Relaxed structures: Ti5Sn3

In Ti5Sn3, one Ti atom in 20 (8-fold site) was replaced by Pb or Bi. All runs used one cell of 32 atoms, in which the atoms and the lattice relaxed.

Ti5Sn3 (P63/mcm), relaxed in r2SCAN+rVV10+SOC:
{"group": "P6_3/mcm", "cell": {"a": 8.015, "c": 5.402}, "sites": [["Sn", "6g", 0, 0.3918, 0.75], ["Ti", "4d", "1/3", "2/3", 0], ["Ti", "6g", 0, 0.2428, 0.25]]}

Ti5Sn3 (P63/mcm), relaxed in HSE12s:
{"group": "P6_3/mcm", "cell": {"a": 7.995, "c": 5.388}, "sites": [["Sn", "6g", 0, 0.3925, 0.75], ["Ti", "4d", "1/3", "2/3", 0], ["Ti", "6g", 0, 0.2409, 0.25]]}

Pb substituting for Ti (8-fold site) in Ti5Sn3 (P63/mcm), 1 in 20, relaxed in r2SCAN:
{"group": "P312", "cell": {"a": 8.112, "c": 10.915}, "sites": [["Pb", "1c", "1/3", "2/3", 0], ["Sn", "6l", 0.0036, 0.3917, 0.3769], ["Sn", "6l", 0.3982, 0.017, 0.8684], ["Ti", "1d", "1/3", "2/3", 0.5], ["Ti", "1e", "2/3", "1/3", 0], ["Ti", "1f", "2/3", "1/3", 0.5], ["Ti", "2h", "1/3", "2/3", 0.2485], ["Ti", "2i", "2/3", "1/3", 0.259], ["Ti", "6l", 0.0047, 0.2351, 0.1288], ["Ti", "6l", 0.2459, 0.0024, 0.6265]]}

Pb substituting for Ti (8-fold site) in Ti5Sn3 (P63/mcm), 1 in 20, relaxed in PBEsol:
{"group": "P312", "cell": {"a": 8.05, "c": 10.815}, "sites": [["Pb", "1c", "1/3", "2/3", 0], ["Sn", "6l", 0.0032, 0.3915, 0.3768], ["Sn", "6l", 0.3986, 0.0168, 0.8684], ["Ti", "1d", "1/3", "2/3", 0.5], ["Ti", "1e", "2/3", "1/3", 0], ["Ti", "1f", "2/3", "1/3", 0.5], ["Ti", "2h", "1/3", "2/3", 0.2496], ["Ti", "2i", "2/3", "1/3", 0.2591], ["Ti", "6l", 0.0044, 0.2344, 0.1282], ["Ti", "6l", 0.2458, 0.0019, 0.6266]]}

Pb substituting for Ti (8-fold site) in Ti5Sn3 (P63/mcm), 1 in 20, relaxed in r2SCAN+rVV10+SOC:
{"group": "P312", "cell": {"a": 8.083, "c": 10.869}, "sites": [["Pb", "1c", "1/3", "2/3", 0], ["Sn", "6l", 0.0037, 0.3922, 0.3768], ["Sn", "6l", 0.3983, 0.0168, 0.8685], ["Ti", "1d", "1/3", "2/3", 0.5], ["Ti", "1e", "2/3", "1/3", 0], ["Ti", "1f", "2/3", "1/3", 0.5], ["Ti", "2h", "1/3", "2/3", 0.2482], ["Ti", "2i", "2/3", "1/3", 0.259], ["Ti", "6l", 0.0045, 0.2354, 0.1285], ["Ti", "6l", 0.2451, 0.0026, 0.6263]]}

Pb substituting for Ti (8-fold site) in Ti5Sn3 (P63/mcm), 1 in 20, relaxed in HSE06:
{"group": "P312", "cell": {"a": 8.073, "c": 10.852}, "sites": [["Pb", "1c", "1/3", "2/3", 0], ["Sn", "6l", 0.0042, 0.393, 0.3769], ["Sn", "6l", 0.3985, 0.0172, 0.8687], ["Ti", "1d", "1/3", "2/3", 0.5], ["Ti", "1e", "2/3", "1/3", 0], ["Ti", "1f", "2/3", "1/3", 0.5], ["Ti", "2h", "1/3", "2/3", 0.2476], ["Ti", "2i", "2/3", "1/3", 0.259], ["Ti", "6l", 0.0049, 0.2348, 0.1295], ["Ti", "6l", 0.2442, 0.0037, 0.6264]]}

Pb substituting for Ti (8-fold site) in Ti5Sn3 (P63/mcm), 1 in 20, relaxed in HSE12s:
{"group": "P312", "cell": {"a": 8.066, "c": 10.834}, "sites": [["Pb", "1c", "1/3", "2/3", 0], ["Sn", "6l", 0.0041, 0.3935, 0.3768], ["Sn", "6l", 0.3988, 0.017, 0.8687], ["Ti", "1d", "1/3", "2/3", 0.5], ["Ti", "1e", "2/3", "1/3", 0], ["Ti", "1f", "2/3", "1/3", 0.5], ["Ti", "2h", "1/3", "2/3", 0.2476], ["Ti", "2i", "2/3", "1/3", 0.2588], ["Ti", "6l", 0.005, 0.2334, 0.1294], ["Ti", "6l", 0.2427, 0.0039, 0.6262]]}

Bi substituting for Ti (8-fold site) in Ti5Sn3 (P63/mcm), 1 in 20, relaxed in r2SCAN:
{"group": "P312", "cell": {"a": 8.127, "c": 10.901}, "sites": [["Bi", "1c", "1/3", "2/3", 0], ["Sn", "6l", 0.0041, 0.3919, 0.3764], ["Sn", "6l", 0.398, 0.0199, 0.8676], ["Ti", "1d", "1/3", "2/3", 0.5], ["Ti", "1e", "2/3", "1/3", 0], ["Ti", "1f", "2/3", "1/3", 0.5], ["Ti", "2h", "1/3", "2/3", 0.246], ["Ti", "2i", "2/3", "1/3", 0.2598], ["Ti", "6l", 0.0068, 0.2375, 0.1274], ["Ti", "6l", 0.2463, 0.0026, 0.6255]]}

Bi substituting for Ti (8-fold site) in Ti5Sn3 (P63/mcm), 1 in 20, relaxed in PBEsol:
{"group": "P312", "cell": {"a": 8.065, "c": 10.802}, "sites": [["Bi", "1c", "1/3", "2/3", 0], ["Sn", "6l", 0.0038, 0.3917, 0.3764], ["Sn", "6l", 0.3984, 0.0196, 0.8676], ["Ti", "1d", "1/3", "2/3", 0.5], ["Ti", "1e", "2/3", "1/3", 0], ["Ti", "1f", "2/3", "1/3", 0.5], ["Ti", "2h", "1/3", "2/3", 0.2471], ["Ti", "2i", "2/3", "1/3", 0.2599], ["Ti", "6l", 0.0063, 0.2366, 0.1269], ["Ti", "6l", 0.246, 0.0021, 0.6257]]}

Bi substituting for Ti (8-fold site) in Ti5Sn3 (P63/mcm), 1 in 20, relaxed in r2SCAN+rVV10+SOC:
{"group": "P312", "cell": {"a": 8.1, "c": 10.857}, "sites": [["Bi", "1c", "1/3", "2/3", 0], ["Sn", "6l", 0.0044, 0.3925, 0.3764], ["Sn", "6l", 0.3983, 0.02, 0.8675], ["Ti", "1d", "1/3", "2/3", 0.5], ["Ti", "1e", "2/3", "1/3", 0], ["Ti", "1f", "2/3", "1/3", 0.5], ["Ti", "2h", "1/3", "2/3", 0.2456], ["Ti", "2i", "2/3", "1/3", 0.2601], ["Ti", "6l", 0.0068, 0.2373, 0.1273], ["Ti", "6l", 0.2455, 0.0029, 0.6253]]}

Bi substituting for Ti (8-fold site) in Ti5Sn3 (P63/mcm), 1 in 20, relaxed in HSE06:
{"group": "P312", "cell": {"a": 8.089, "c": 10.836}, "sites": [["Bi", "1c", "1/3", "2/3", 0], ["Sn", "6l", 0.0049, 0.3933, 0.3763], ["Sn", "6l", 0.3983, 0.0203, 0.8679], ["Ti", "1d", "1/3", "2/3", 0.5], ["Ti", "1e", "2/3", "1/3", 0], ["Ti", "1f", "2/3", "1/3", 0.5], ["Ti", "2h", "1/3", "2/3", 0.2448], ["Ti", "2i", "2/3", "1/3", 0.2599], ["Ti", "6l", 0.0076, 0.2377, 0.1277], ["Ti", "6l", 0.2448, 0.0041, 0.6253]]}

Bi substituting for Ti (8-fold site) in Ti5Sn3 (P63/mcm), 1 in 20, relaxed in HSE12s:
{"group": "P312", "cell": {"a": 8.081, "c": 10.817}, "sites": [["Bi", "1c", "1/3", "2/3", 0], ["Sn", "6l", 0.005, 0.3939, 0.3762], ["Sn", "6l", 0.3988, 0.0201, 0.8678], ["Ti", "1d", "1/3", "2/3", 0.5], ["Ti", "1e", "2/3", "1/3", 0], ["Ti", "1f", "2/3", "1/3", 0.5], ["Ti", "2h", "1/3", "2/3", 0.2448], ["Ti", "2i", "2/3", "1/3", 0.2598], ["Ti", "6l", 0.0076, 0.2359, 0.128], ["Ti", "6l", 0.2432, 0.0045, 0.6251]]}
